Relaxed structures: Ag3In

In Ag3In, every Ag atom was replaced by Sc or Pt. Each began in the structure of Ag3In, and the atoms and the lattice relaxed within its symmetry.

Ag3In (Pm-3m), relaxed in vdW-DF-C09 (SIESTA):
{"group": "Pm-3m", "cell": {"a": 4.145}, "sites": [["Ag", "3c", 0, 0.5, 0.5], ["In", "1a", 0, 0, 0]]}

Sc3In (Pm-3m), relaxed in revPBE (Quantum ESPRESSO):
{"group": "Pm-3m", "cell": {"a": 4.568}, "sites": [["In", "1a", 0, 0, 0], ["Sc", "3c", 0, 0.5, 0.5]]}

Sc3In (Pm-3m), relaxed in vdW-DF-C09 (SIESTA):
{"group": "Pm-3m", "cell": {"a": 4.463}, "sites": [["In", "1a", 0, 0, 0], ["Sc", "3c", 0, 0.5, 0.5]]}

Pt3In (Pm-3m), relaxed in vdW-DF-C09 (SIESTA):
{"group": "Pm-3m", "cell": {"a": 4.008}, "sites": [["In", "1a", 0, 0, 0], ["Pt", "3c", 0, 0.5, 0.5]]}

Pt3In (Pm-3m), held on the lattice of Ag3In, relaxed in revPBE (Quantum ESPRESSO):
{"group": "Pm-3m", "cell": {"a": 4.274}, "sites": [["In", "1a", 0, 0, 0], ["Pt", "3c", 0, 0.5, 0.5]]}

Pt3In (Pm-3m), held on the lattice of Ag3In, relaxed in r2SCAN (our DFT code):
{"group": "Pm-3m", "cell": {"a": 4.185}, "sites": [["In", "1a", 0, 0, 0], ["Pt", "3c", 0, 0.5, 0.5]]}

Pt3In (Pm-3m), held on the lattice of Ag3In, relaxed in vdW-DF-C09 (SIESTA):
{"group": "Pm-3m", "cell": {"a": 4.145}, "sites": [["In", "1a", 0, 0, 0], ["Pt", "3c", 0, 0.5, 0.5]]}
